Relaxed structures from a DFT study of interstitial Ta in SiC (F-43m)

They can include metastable forms and reference structures, such as a clean host or a free molecule. Learned potentials proposed many of the starting structures, and made any amorphous part.

A periodic cell (C36Si36Ta, charge +3), relaxed in r2SCAN:
73
Lattice="0 -4.3567 8.7134 8.7134 0 4.3567 -4.3567 8.7134 0" pbc="T T T"
C 1.145 1.072 1.01
C -1.079 3.27 1.046
Ta -0.051 -0.182 2.092
Si 0.03 2.355 2.147
Si 0.02 6.505 2.142
Si 2.434 -0.002 2.171
Si -2.145 4.34 2.177
C 3.272 5.441 3.246
C 1.057 7.633 3.207
C -1.125 1.079 3.277
C 3.305 1.131 3.263
C 1.119 3.29 3.26
C -1.04 5.419 3.251
C 1.252 -1.165 3.367
Si 4.348 -0.006 4.326
Si 2.199 2.197 4.347
Si 6.521 2.202 4.314
Si 4.352 4.36 4.334
Si 2.106 6.496 4.257
Si 0.024 4.356 4.356
Si -2.081 6.458 4.408
Si 0.039 0.027 4.574
C 3.057 7.75 5.205
C 5.359 1.171 5.384
C -1.063 3.253 5.424
C 3.256 3.301 5.429
C 1.099 5.45 5.436
C 5.505 5.387 5.403
C 3.309 -1.094 5.46
C 1.144 1.124 5.476
C -3.248 5.428 5.457
Si 0.026 -2.159 6.498
Si 2.227 -0.002 6.543
Si 6.219 0.058 6.49
Si 0.017 2.197 6.549
Si 4.316 2.229 6.523
Si -2.149 4.344 6.511
Si 2.176 4.362 6.523
Si 0.011 6.512 6.527
Si 4.608 6.18 6.776
C 1.105 -1.09 7.604
C 5.42 -1.106 7.628
C -1.077 1.096 7.605
C 3.283 1.101 7.615
C -3.248 3.232 7.561
C 1.105 3.272 7.609
C 5.456 3.263 7.611
C -1.074 5.426 7.603
C 3.247 5.385 7.677
Si 2.24 -2.155 8.646
Si 6.546 -2.172 8.698
Si 0.021 0.016 8.677
Si 4.346 0.012 8.71
Si -2.172 2.168 8.689
Si 2.186 2.179 8.697
Si 6.501 2.204 8.741
Si 4.367 4.328 8.744
Si 0.034 4.36 8.676
C 5.438 -3.249 9.765
C 3.271 -1.093 9.787
C 7.624 -1.081 9.805
C 1.104 1.079 9.774
C 5.455 1.077 9.786
C -1.046 3.24 9.754
C 3.269 3.248 9.803
Si 2.146 4.358 10.827
Si 4.389 -2.151 10.865
Si 2.198 0.012 10.859
Si 6.535 0.017 10.896
Si 4.348 2.15 10.86
C 7.572 -3.198 11.862
C 5.447 -1.067 11.957
Si 4.323 4.397 12.714

A periodic cell (C36Si36Ta, charge +2, atomic moments summing to 0.4 μB), relaxed in r2SCAN:
73
Lattice="0 -4.3567 8.7134 8.7134 0 4.3567 -4.3567 8.7134 0" pbc="T T T"
C 1.085 1.077 1.079
C -1.097 3.27 1.074
Si -2.184 4.454 2.08
Si 2.198 -0.004 2.153
Si 0.04 2.198 2.156
Si 0.016 6.556 2.159
C 1.134 -1.136 3.217
C -1.053 1.046 3.237
C -1.078 5.462 3.236
C 3.255 1.068 3.265
C 1.113 3.267 3.251
C 3.238 5.449 3.285
C 1.088 7.631 3.261
Si -1.909 2.689 3.816
Si 0.137 -0.076 4.282
Si 2.194 2.189 4.329
Si 0.047 4.388 4.307
Si -2.151 6.52 4.345
Si 4.349 -0.017 4.353
Si 6.522 2.087 4.434
Si 4.322 4.367 4.361
Si 2.162 6.546 4.358
Si 4.351 8.707 4.36
C 3.264 -1.1 5.436
Ta -1.757 1.096 5.437
C 1.098 1.088 5.426
C -1.047 3.294 5.443
C 3.239 3.275 5.437
C -3.255 5.437 5.425
C 1.083 5.458 5.441
C 5.44 5.492 5.373
C 3.26 7.624 5.44
C 5.432 1.045 5.492
Si 2.188 -0.012 6.52
Si 6.511 -0.049 6.539
Si 4.322 2.18 6.506
Si -2.187 4.371 6.539
Si 2.191 4.387 6.524
Si -0.01 6.529 6.528
Si 4.348 6.539 6.505
Si 0.044 -2.212 6.562
Si 0.155 2.257 6.582
C 5.349 3.409 7.473
C 1.119 -1.098 7.617
C 5.423 -1.098 7.635
C -1.043 1.129 7.633
C 3.238 1.099 7.594
C -3.275 3.279 7.598
C -1.09 5.441 7.618
C 3.259 5.478 7.61
C 1.138 3.317 7.654
Si 2.179 -2.202 8.71
Si 6.506 -2.185 8.696
Si 0.053 -0.017 8.717
Si 4.255 -0.049 8.665
Si -2.188 2.233 8.691
Si 2.199 2.188 8.722
Si 0.002 4.379 8.716
Si 4.329 4.393 8.699
C 5.441 -3.252 9.81
C 3.243 -1.12 9.804
C 7.659 -1.116 9.791
C 1.103 1.096 9.798
C 5.092 1.088 9.801
C -1.076 3.277 9.78
C 3.249 3.308 9.791
Si 4.327 -2.203 10.892
Si 2.19 0.005 10.884
Si 4.261 2.236 10.931
Si 2.163 4.37 10.89
Si 6.792 -0.489 11.401
C 7.62 -3.282 11.987
C 5.35 -1.221 12.11

A periodic cell (C72Si72Ta, charge +3), relaxed in r2SCAN:
145
Lattice="-8.7134 -6.535 6.535 -8.7134 -6.535 -6.535 8.7134 -6.535 6.535" pbc="T T T"
Si -8.707 -6.529 -6.529
Si -8.703 -8.715 -4.352
Si -6.53 -6.529 -4.356
C -7.617 -7.621 -3.272
C -5.438 -5.441 -3.274
Si -13.074 -10.887 -2.179
Si -10.887 -8.725 -2.185
Si -6.529 -8.707 -2.191
Si -4.342 -6.522 -2.196
C -9.788 -11.974 -1.087
C -5.443 -11.98 -1.086
C -11.983 -9.806 -1.098
C -7.614 -9.792 -1.091
C -3.259 -9.811 -1.102
C -9.812 -7.619 -1.114
C -5.44 -7.606 -1.106
C -3.261 -5.447 -1.09
Si -4.298 -8.678 -0.05
Si -6.537 -6.42 -0.117
Si -13.075 -13.051 0.021
Si -10.901 -10.892 -0.017
Si -6.549 -10.9 -0.024
Si -2.149 -10.89 -0.027
Si -8.741 -8.711 -0.048
Si 0.001 -8.733 0.004
Si -2.163 -6.527 -0.01
Si -0.029 -4.362 0.047
Si -4.342 -4.341 -0.014
Si -2.188 -2.18 0.016
C -7.714 -7.463 0.928
C -3.226 -12.024 1.046
C -9.788 -14.158 1.097
C -5.443 -14.157 1.09
C -11.972 -11.979 1.091
C -7.617 -11.972 1.098
C 1.095 -11.982 1.088
C -9.818 -9.791 1.058
C -5.409 -9.779 1.068
C -1.088 -9.815 1.088
C 1.073 -7.684 1.147
C -3.243 -7.619 1.082
C -1.099 -5.454 1.113
C -5.44 -5.432 1.071
C -3.27 -3.266 1.097
C 1.099 -3.281 1.09
C -1.075 -1.099 1.086
Si -6.334 -8.22 1.685
Si -4.187 -10.951 2.12
Si -8.814 -10.943 2.129
Si -4.298 -6.487 2.142
Si -13.074 -15.251 2.184
Si -10.902 -13.089 2.178
Si -6.549 -13.095 2.168
Si -2.15 -13.098 2.18
Si -13.058 -10.891 2.18
Si 0.01 -10.895 2.177
Si -10.894 -8.711 2.175
Si -2.142 -8.698 2.162
Si 2.187 -8.741 2.204
Si 0.001 -6.541 2.196
Si 2.184 -4.365 2.19
Si -2.174 -4.347 2.184
C -5.409 -7.605 3.244
C -11.983 -14.17 3.264
C -7.614 -14.161 3.277
C -3.259 -14.173 3.259
C -9.819 -12.013 3.279
C -5.409 -12.002 3.29
C -1.089 -11.983 3.256
C -11.967 -9.804 3.267
C -7.949 -9.806 3.269
Ta -6.073 -9.803 3.266
C -3.231 -9.804 3.267
C 1.087 -9.804 3.267
C -9.819 -7.595 3.255
C -1.089 -7.624 3.278
C 3.275 -7.632 3.273
C 1.096 -5.451 3.271
C -3.259 -5.434 3.275
C -1.077 -3.269 3.267
C 3.267 -3.269 3.267
Si -10.888 -15.257 4.346
Si 0.002 -13.066 4.338
Si 2.187 -10.867 4.33
Si -8.703 -17.424 4.356
Si -6.529 -15.261 4.363
Si -8.742 -13.119 4.359
Si -4.298 -13.119 4.392
Si -10.894 -10.896 4.359
Si -2.142 -10.909 4.373
Si -8.814 -8.665 4.406
Si -4.188 -8.657 4.414
Si 0.009 -8.713 4.358
Si 4.369 -8.717 4.354
Si -6.549 -6.513 4.366
Si -2.15 -6.51 4.354
Si 2.183 -6.543 4.355
Si 0.01 -4.358 4.352
Si 4.353 -4.357 4.351
Si -6.339 -11.383 4.845
C -7.617 -16.342 5.449
C 1.073 -11.922 5.386
C -1.089 -9.792 5.446
C 3.276 -9.797 5.439
C -7.618 -7.636 5.436
C 1.094 -7.625 5.446
C 5.454 -7.628 5.443
C -5.443 -5.451 5.444
C -9.813 -14.184 5.452
C -5.44 -14.175 5.463
C -3.243 -11.988 5.452
C -9.819 -9.816 5.476
C -5.41 -9.828 5.466
C -3.226 -7.584 5.488
C -7.714 -12.143 5.606
Si -6.53 -17.426 6.541
Si -4.341 -15.266 6.548
Si -2.163 -13.08 6.544
Si 0.001 -10.875 6.53
Si 2.183 -8.716 6.528
Si 4.351 -6.557 6.513
Si 0.006 -6.543 6.528
Si -4.299 -10.93 6.584
Si -6.549 -8.707 6.559
Si -2.15 -8.717 6.562
Si -6.537 -13.187 6.65
C -5.437 -16.345 7.629
C -3.261 -14.161 7.624
C -5.44 -12.001 7.64
C -1.099 -11.958 7.618
C -3.259 -9.797 7.636
C 1.096 -9.801 7.62
C -5.443 -7.628 7.62
Si -4.342 -13.086 8.73
Si -0.028 -13.023 8.71
Si -2.175 -10.886 8.724
Si 2.184 -10.881 8.707
Si 0.011 -8.719 8.713
Si 4.353 -8.72 8.713
C -3.27 -11.973 9.805
C 1.1 -11.982 9.791
C -1.076 -9.804 9.802
C 3.268 -9.804 9.802
Si -2.188 -13.054 10.891
C -1.075 -11.985 11.972

A periodic cell (C72Si72Ta, charge +1, atomic moments summing to 0.9 μB), relaxed in r2SCAN:
145
Lattice="-8.7134 -6.535 6.535 -8.7134 -6.535 -6.535 8.7134 -6.535 6.535" pbc="T T T"
Si -8.707 -8.711 -4.347
Si -6.533 -6.532 -4.347
C -9.792 -9.8 -3.265
C -5.443 -9.805 -3.252
C -7.616 -7.625 -3.269
C -5.449 -5.443 -3.264
Si -13.043 -10.855 -2.187
Si -4.362 -10.886 -2.17
Si -10.877 -8.712 -2.179
Si -6.534 -8.713 -2.174
Si -8.702 -6.538 -2.179
Si -4.362 -6.534 -2.173
C -9.796 -11.972 -1.084
C -14.135 -11.918 -1.071
C -11.969 -9.788 -1.09
C -7.617 -9.807 -1.084
C -3.281 -9.785 -1.086
C -9.783 -7.635 -1.094
C -5.456 -7.617 -1.084
C -3.277 -5.455 -1.081
Si -4.356 -13.068 0.007
Si -0.088 -12.976 0.028
Si -10.897 -10.892 -0.004
Si -6.534 -10.909 -0.012
Si -2.207 -10.859 0.008
Si -8.72 -8.724 -0.01
Si -4.353 -8.696 -0.011
Si 0.005 -8.708 0.012
Si -6.535 -6.511 -0.01
Si -2.169 -6.532 0
Si -4.354 -4.349 -0.001
Si -2.2 -2.172 0.019
C -9.798 -14.148 1.097
C -11.985 -11.98 1.086
C -7.619 -11.993 1.082
C -3.269 -11.976 1.096
C 1.094 -11.974 1.086
C -9.809 -9.806 1.087
C -5.431 -9.815 1.069
C -1.084 -9.801 1.091
C -7.647 -7.597 1.069
C -3.257 -7.622 1.085
C 1.091 -7.633 1.109
C -5.447 -5.429 1.089
C -1.084 -5.441 1.088
C -3.269 -3.266 1.097
C -1.088 -1.089 1.088
C -14.087 -14.145 1.169
C 1.082 -3.337 1.169
Si -6.542 -8.705 2.028
Si -10.94 -8.722 2.138
Si -13.02 -15.261 2.229
Si -8.714 -15.236 2.177
Si -4.352 -15.244 2.179
Si -10.9 -13.073 2.182
Si -6.535 -13.09 2.164
Si -2.178 -13.067 2.185
Si -13.076 -10.895 2.179
Si -8.739 -10.933 2.15
Si -4.354 -10.894 2.181
Si 0.004 -10.886 2.187
Si -2.158 -8.705 2.169
Si 2.183 -8.713 2.195
Si -4.315 -6.5 2.151
Si 0.003 -6.535 2.185
Si 2.193 -4.407 2.23
Si -2.163 -4.346 2.178
C -7.683 -9.838 3.207
C -3.229 -9.825 3.249
C -9.912 -7.574 3.199
C -5.405 -7.562 3.208
C -9.808 -16.31 3.274
C -5.444 -16.324 3.264
C -11.964 -14.151 3.298
C -7.624 -14.157 3.266
C -3.255 -14.166 3.265
C -9.812 -11.99 3.273
C -5.421 -12.019 3.25
C -1.076 -11.988 3.266
C -11.985 -9.809 3.266
C 1.09 -9.802 3.274
C -1.089 -7.621 3.27
C 3.275 -7.636 3.286
C 1.092 -5.474 3.296
C -3.253 -5.429 3.27
Si -9.02 -8.725 4.269
Si -6.523 -6.221 4.272
Si -8.745 -17.374 4.363
Si -10.89 -15.236 4.374
Si -6.536 -15.242 4.356
Si -8.725 -13.089 4.358
Si -4.329 -13.094 4.37
Si -6.496 -11.083 4.401
Si -10.922 -10.918 4.354
Si -2.154 -10.917 4.369
Si 2.181 -10.887 4.359
Si -4.161 -8.745 4.398
Si 0.001 -8.712 4.357
Si 4.358 -8.721 4.364
Si 2.183 -6.55 4.37
Si -2.156 -6.516 4.356
Si 0.008 -4.359 4.36
Ta -6.625 -8.618 4.564
C -7.872 -7.368 5.303
C -9.856 -18.456 5.442
C -5.448 -14.161 5.444
C 1.088 -11.971 5.443
C -1.088 -9.801 5.444
C 3.271 -9.803 5.449
C 1.089 -7.627 5.446
C 3.274 -5.453 5.449
C -7.623 -16.327 5.452
C -9.798 -14.162 5.459
C -7.64 -12.025 5.476
C -3.221 -12.026 5.455
C -5.27 -9.974 5.518
C -9.857 -9.824 5.464
C -3.221 -7.602 5.474
C 5.444 -7.62 5.451
Si -4.363 -15.246 6.528
Si -2.153 -13.096 6.535
Si -8.705 -10.888 6.539
Si -0.001 -10.883 6.531
Si 2.18 -8.705 6.523
Si -4.359 -6.537 6.537
Si 0.001 -6.54 6.529
Si -6.536 -17.395 6.554
Si -6.524 -13.098 6.564
Si -4.269 -10.977 6.608
Si -2.151 -8.722 6.561
Si -6.272 -8.971 6.868
C -5.444 -16.327 7.634
C -3.283 -14.163 7.607
C -1.09 -11.975 7.619
C 1.083 -9.773 7.6
C 3.273 -7.629 7.619
C -5.435 -12.021 7.657
C -3.227 -9.81 7.656
Si -4.354 -13.092 8.731
Si -0.019 -13.047 8.701
Si -2.16 -10.89 8.733
Si 2.18 -10.831 8.67
C 1.042 -11.866 9.733
C -3.283 -11.965 9.803
Si -2.223 -13.03 10.897

A periodic cell (C72Si72Ta, charge +5), relaxed in r2SCAN:
145
Lattice="-8.7134 -6.535 6.535 -8.7134 -6.535 -6.535 8.7134 -6.535 6.535" pbc="T T T"
Si -8.741 -8.706 -4.31
Si -6.542 -6.503 -4.309
C -9.808 -9.808 -3.254
C -5.445 -9.805 -3.262
C -7.623 -7.624 -3.261
C -5.443 -5.433 -3.256
Si -13.04 -10.846 -2.186
Si -10.891 -8.715 -2.177
Si -6.534 -8.714 -2.177
Si -8.709 -6.534 -2.176
Si -4.361 -6.534 -2.179
C -9.79 -11.972 -1.083
C -14.124 -11.922 -1.054
C -11.973 -9.792 -1.083
C -7.622 -9.805 -1.093
C -3.259 -9.808 -1.1
C -9.808 -7.621 -1.099
C -5.446 -7.624 -1.092
C -3.279 -5.457 -1.083
Si -13.051 -13.052 0.019
Si -10.898 -10.894 -0.01
Si -6.541 -10.927 -0.046
Si -2.185 -10.881 0.002
Si -8.741 -8.724 -0.045
Si -4.327 -8.706 -0.045
Si 0.004 -8.712 0.003
Si -6.529 -6.502 -0.046
Si -2.171 -6.534 -0.011
Si -0.018 -4.376 0.021
Si -4.358 -4.345 -0.012
Si -2.223 -2.171 0.031
Si -0.071 -12.997 0.076
C -5.411 -9.838 1.031
C -7.657 -7.592 1.032
C -9.79 -14.154 1.101
C -14.124 -14.126 1.148
C -11.977 -11.977 1.095
C -7.614 -11.991 1.081
C -3.262 -11.986 1.086
C 1.098 -11.973 1.099
C -9.809 -9.795 1.083
C -1.078 -9.808 1.08
C -3.26 -7.634 1.082
C 1.087 -7.636 1.104
C -1.093 -5.452 1.094
C -5.454 -5.44 1.083
C -3.278 -3.274 1.1
C 1.057 -3.303 1.149
C -1.095 -1.099 1.097
Si -6.536 -8.717 1.858
Si -6.541 -13.118 2.146
Si -8.785 -10.968 2.104
Si -10.938 -8.723 2.148
Si -2.132 -8.705 2.149
Si -4.284 -6.463 2.107
Si -13.04 -15.258 2.225
Si -10.899 -13.082 2.177
Si -2.184 -13.07 2.191
Si -13.076 -10.889 2.183
Si -4.338 -10.913 2.16
Si 0.001 -10.878 2.193
Si 2.179 -8.714 2.195
Si 0.006 -6.539 2.183
Si 2.186 -4.391 2.227
Si -2.17 -4.346 2.178
C -5.411 -12.041 3.235
C -7.675 -9.854 3.219
C -3.209 -9.839 3.233
C -9.86 -7.591 3.234
C -5.394 -7.578 3.221
C -9.81 -16.326 3.262
C -5.446 -16.334 3.268
C -11.974 -14.155 3.28
C -7.622 -14.165 3.268
C -3.259 -14.173 3.263
C -9.809 -11.989 3.277
C -1.077 -11.992 3.263
C -11.983 -9.805 3.268
C 1.089 -9.8 3.272
C -1.086 -7.624 3.268
C 3.269 -7.628 3.272
C 1.087 -5.461 3.28
C -3.259 -5.439 3.277
Si -8.741 -13.117 4.349
Si -10.937 -10.924 4.349
Si -2.132 -6.506 4.349
Si -8.742 -17.381 4.366
Si -10.891 -15.249 4.358
Si -6.535 -15.25 4.358
Si -4.327 -13.119 4.366
Si -6.534 -11.214 4.358
Si -2.132 -10.923 4.366
Si 2.179 -10.878 4.358
Si -9.033 -8.714 4.358
Ta -6.536 -8.718 4.358
Si -4.035 -8.713 4.355
Si 0.007 -8.714 4.358
Si 4.351 -8.715 4.358
Si 2.18 -6.551 4.358
Si -6.534 -6.213 4.358
Si 0.005 -4.36 4.357
Si 4.353 -4.36 4.36
C -7.624 -16.334 5.449
C -5.446 -14.165 5.449
C -3.261 -11.989 5.437
C 1.086 -11.968 5.436
C -1.086 -9.805 5.447
C 3.269 -9.801 5.444
C 1.09 -7.629 5.443
C 5.444 -7.625 5.448
C 3.272 -5.461 5.436
C -9.809 -14.172 5.452
C -7.658 -12.04 5.482
C -5.396 -9.854 5.496
C -9.86 -9.838 5.481
C -7.673 -7.576 5.497
C -3.209 -7.592 5.481
Si -4.36 -15.252 6.538
Si -2.17 -13.082 6.537
Si 0.006 -10.889 6.533
Si 2.18 -8.715 6.521
Si 0.003 -6.55 6.522
Si 4.352 -6.54 6.533
Si -6.541 -17.381 6.57
Si -6.528 -13.117 6.57
Si -4.284 -10.967 6.61
Si -2.131 -8.723 6.566
Si -6.536 -8.713 6.857
C -5.443 -16.327 7.639
C -3.279 -14.153 7.614
C -5.455 -11.99 7.634
C -1.092 -11.978 7.621
C -3.26 -9.795 7.632
C 1.088 -9.793 7.612
C 3.271 -7.637 7.612
Si -4.358 -13.084 8.729
Si -0.018 -13.052 8.696
Si -2.171 -10.895 8.725
Si 2.186 -10.846 8.681
Si 0.006 -8.716 8.712
Si 4.353 -8.713 8.712
C -3.278 -11.972 9.799
C 1.055 -11.923 9.77
Si -2.223 -13.041 10.902
C -1.094 -11.975 11.973

A periodic cell (C72Si72Ta, atomic moments summing to 0.5 μB), relaxed in r2SCAN:
145
Lattice="-8.7134 -6.535 6.535 -8.7134 -6.535 -6.535 8.7134 -6.535 6.535" pbc="T T T"
Si -8.709 -8.713 -4.352
Si -6.535 -6.537 -4.351
C -9.793 -9.8 -3.268
C -5.447 -9.809 -3.253
C -7.619 -7.628 -3.27
C -5.453 -5.446 -3.268
Si -13.043 -10.858 -2.193
Si -4.365 -10.89 -2.17
Si -10.877 -8.712 -2.18
Si -6.537 -8.716 -2.173
Si -8.704 -6.539 -2.181
Si -4.368 -6.54 -2.173
C -9.8 -11.974 -1.087
C -14.129 -11.918 -1.079
C -11.97 -9.788 -1.095
C -7.62 -9.809 -1.083
C -3.288 -9.786 -1.087
C -9.783 -7.636 -1.094
C -5.461 -7.62 -1.083
C -3.282 -5.461 -1.085
Si -4.359 -13.069 0.006
Si -0.096 -12.973 0.018
Si -10.901 -10.893 -0.007
Si -6.538 -10.909 -0.005
Si -2.214 -10.858 0.007
Si -8.72 -8.726 -0.005
Si -4.359 -8.698 -0.005
Si 0.003 -8.711 0.008
Si -6.539 -6.514 -0.005
Si -2.169 -6.535 -0.004
Si -4.355 -4.352 -0.004
Si -2.199 -2.178 0.011
C -9.805 -14.153 1.092
C -11.989 -11.983 1.082
C -7.625 -12.003 1.078
C -3.272 -11.979 1.096
C 1.092 -11.979 1.081
C -9.818 -9.809 1.082
C -5.434 -9.818 1.073
C -1.086 -9.803 1.089
C -7.649 -7.599 1.074
C -3.254 -7.623 1.08
C 1.09 -7.635 1.105
C -5.448 -5.426 1.084
C -1.084 -5.443 1.084
C -3.269 -3.267 1.093
C -1.09 -1.089 1.083
C -14.083 -14.146 1.17
C 1.078 -3.345 1.17
Si -6.545 -8.708 2.05
Si -8.737 -10.928 2.147
Si -10.943 -8.726 2.137
Si -4.324 -6.508 2.147
Si -13.023 -15.264 2.228
Si -8.72 -15.239 2.173
Si -10.905 -13.076 2.178
Si -6.539 -13.091 2.164
Si -2.179 -13.07 2.183
Si -13.078 -10.898 2.175
Si -4.361 -10.894 2.183
Si 0.003 -10.89 2.182
Si -2.161 -8.706 2.166
Si 2.181 -8.716 2.19
Si 0.001 -6.537 2.181
Si 2.189 -4.412 2.227
Si -2.164 -4.349 2.175
C -7.681 -9.843 3.178
C -3.233 -9.824 3.248
C -9.915 -7.581 3.201
C -5.404 -7.567 3.177
C -9.812 -16.313 3.272
C -5.445 -16.324 3.26
C -11.968 -14.156 3.297
C -7.628 -14.161 3.263
C -3.257 -14.167 3.264
C -9.816 -11.995 3.263
C -5.428 -12.019 3.251
C -1.078 -11.989 3.264
C -11.991 -9.813 3.263
C 1.089 -9.806 3.27
C -1.09 -7.623 3.266
C 3.272 -7.639 3.283
C 1.089 -5.476 3.297
C -3.252 -5.429 3.262
Si -6.494 -6.237 4.249
Si -10.926 -10.925 4.349
Si -9.008 -8.751 4.255
Si -8.745 -17.381 4.359
Si -10.895 -15.239 4.372
Si -6.539 -15.245 4.353
Si -8.73 -13.09 4.352
Si -4.335 -13.092 4.366
Si -6.519 -11.064 4.385
Si -2.161 -10.916 4.364
Si 2.179 -10.89 4.357
Si -4.185 -8.729 4.38
Si -0.002 -8.716 4.354
Si 4.356 -8.724 4.362
Si 2.18 -6.552 4.368
Si -2.16 -6.516 4.35
Si 0.004 -4.36 4.361
Ta -6.643 -8.603 4.595
C -7.9 -7.357 5.288
C -9.867 -18.45 5.44
C -7.626 -16.33 5.448
C -5.451 -14.163 5.441
C 1.086 -11.973 5.442
C -1.091 -9.804 5.441
C 3.268 -9.805 5.446
C 1.085 -7.632 5.442
C 5.441 -7.622 5.449
C 3.268 -5.455 5.449
C -9.8 -14.167 5.454
C -7.645 -12.027 5.468
C -3.224 -12.028 5.452
C -5.275 -9.975 5.511
C -9.865 -9.835 5.458
C -3.224 -7.603 5.465
Si -6.535 -17.403 6.544
Si -4.365 -15.249 6.524
Si -2.156 -13.097 6.533
Si -8.707 -10.889 6.531
Si -0.005 -10.886 6.53
Si 2.177 -8.708 6.522
Si -4.362 -6.541 6.528
Si -0.004 -6.545 6.526
Si -6.53 -13.095 6.557
Si -4.277 -10.976 6.598
Si -2.16 -8.722 6.552
Si -6.271 -8.976 6.874
C -5.447 -16.332 7.629
C -3.286 -14.165 7.604
C -1.092 -11.978 7.619
C 1.08 -9.775 7.599
C 3.27 -7.632 7.617
C -5.438 -12.024 7.653
C -3.231 -9.813 7.653
Si -4.357 -13.094 8.728
Si -0.019 -13.052 8.707
Si -2.164 -10.893 8.73
Si 2.178 -10.835 8.67
Si 4.36 -8.711 8.711
C 1.043 -11.869 9.736
C -3.287 -11.969 9.801
Si -2.223 -13.035 10.893

A periodic cell (C72Si72Ta, charge +2, atomic moments summing to 0.4 μB), relaxed in r2SCAN:
145
Lattice="-8.7134 -6.535 6.535 -8.7134 -6.535 -6.535 8.7134 -6.535 6.535" pbc="T T T"
Si -8.712 -8.711 -4.343
Si -6.535 -6.527 -4.343
C -9.792 -9.804 -3.264
C -5.442 -9.805 -3.257
C -7.615 -7.628 -3.268
C -5.449 -5.441 -3.264
Si -13.041 -10.856 -2.188
Si -8.701 -10.893 -2.175
Si -4.361 -10.886 -2.171
Si -10.873 -8.716 -2.178
Si -6.531 -8.716 -2.173
Si -8.7 -6.54 -2.177
Si -4.363 -6.533 -2.175
C -9.79 -11.97 -1.084
C -14.138 -11.929 -1.073
C -11.967 -9.791 -1.088
C -7.614 -9.807 -1.083
C -3.282 -9.782 -1.089
C -9.781 -7.636 -1.091
C -5.453 -7.617 -1.085
C -3.279 -5.453 -1.082
Si -13.062 -13.063 0.006
Si -4.356 -13.069 0.003
Si -0.094 -12.971 0.023
Si -10.892 -10.892 -0.005
Si -6.533 -10.908 -0.013
Si -2.208 -10.855 0.004
Si -8.714 -8.724 -0.011
Si -4.352 -8.696 -0.014
Si 0.005 -8.707 0.008
Si -6.532 -6.514 -0.013
Si -2.173 -6.531 -0.001
Si 0 -4.361 0.006
Si -4.355 -4.347 -0.003
Si -2.204 -2.171 0.019
C -9.796 -14.147 1.094
C -11.98 -11.976 1.086
C -7.615 -11.987 1.091
C -3.265 -11.979 1.091
C 1.092 -11.975 1.084
C -9.806 -9.8 1.09
C -5.427 -9.816 1.073
C -1.082 -9.8 1.087
C -7.638 -7.602 1.08
C -3.261 -7.624 1.09
C 1.091 -7.631 1.104
C -5.45 -5.431 1.09
C -1.085 -5.446 1.088
C -3.27 -3.267 1.097
C -1.087 -1.089 1.085
C -14.081 -14.134 1.17
C 1.071 -3.349 1.174
Si -6.531 -8.709 2.041
Si -8.746 -10.928 2.148
Si -10.947 -8.721 2.135
Si -4.318 -6.495 2.147
Si -13.015 -15.257 2.23
Si -8.715 -15.239 2.172
Si -4.35 -15.244 2.178
Si -10.897 -13.073 2.179
Si -6.536 -13.102 2.158
Si -2.176 -13.068 2.186
Si -13.078 -10.894 2.177
Si -4.347 -10.901 2.172
Si 0.003 -10.884 2.187
Si -2.147 -8.703 2.162
Si 2.182 -8.713 2.192
Si 0.008 -6.536 2.184
Si 2.191 -4.415 2.233
Si -2.163 -4.346 2.176
C -5.411 -12.031 3.247
C -7.654 -9.825 3.225
C -3.218 -9.835 3.243
C -9.914 -7.574 3.192
C -5.411 -7.582 3.227
C -9.813 -16.309 3.267
C -5.443 -16.326 3.264
C -7.625 -14.161 3.264
C -3.25 -14.17 3.266
C -11.961 -14.148 3.296
C -9.808 -11.986 3.273
C -1.073 -11.99 3.267
C -11.989 -9.808 3.264
C 1.091 -9.801 3.272
C -1.084 -7.621 3.269
C 3.272 -7.633 3.28
C 1.094 -5.476 3.297
C -3.254 -5.434 3.269
Si -6.531 -11.115 4.343
Si -9.026 -8.69 4.291
Si -4.126 -8.722 4.35
Si -6.54 -6.222 4.274
Si -8.751 -17.369 4.359
Si -10.892 -15.236 4.37
Si -6.536 -15.243 4.353
Si -8.732 -13.099 4.353
Si -4.321 -13.105 4.371
Si -10.926 -10.916 4.351
Si -2.144 -10.923 4.37
Si 2.18 -10.887 4.358
Si 0.005 -8.711 4.358
Si 4.353 -8.718 4.36
Si 2.183 -6.55 4.371
Si -2.145 -6.51 4.352
Ta -6.619 -8.624 4.613
C -7.897 -7.36 5.273
C -9.861 -18.451 5.437
C -7.625 -16.326 5.448
C -5.446 -14.165 5.441
C 1.09 -11.974 5.443
C -1.085 -9.802 5.443
C 3.269 -9.803 5.447
C 1.091 -7.625 5.448
C 5.443 -7.62 5.447
C 3.273 -5.452 5.448
C -9.803 -14.164 5.458
C -7.639 -12.028 5.467
C -3.225 -12.024 5.454
C -5.285 -9.932 5.527
C -9.852 -9.822 5.461
C -3.217 -7.602 5.466
Si -4.362 -15.25 6.527
Si -2.153 -13.098 6.535
Si 0.003 -10.885 6.529
Si 2.179 -8.707 6.521
Si 0.004 -6.538 6.53
Si -6.539 -17.395 6.554
Si -6.523 -13.106 6.56
Si -4.265 -10.976 6.611
Si -2.143 -8.72 6.558
Si -6.264 -8.984 6.925
C -5.445 -16.328 7.631
C -3.285 -14.162 7.602
C -5.438 -12.018 7.643
C -1.09 -11.975 7.615
C -3.228 -9.804 7.645
C 1.084 -9.774 7.598
C 3.274 -7.632 7.616
Si -4.355 -13.093 8.726
Si -0.02 -13.044 8.697
Si -2.161 -10.889 8.727
Si 2.179 -10.828 8.667
C 1.041 -11.865 9.73
C -3.286 -11.963 9.795
Si -2.228 -13.027 10.893
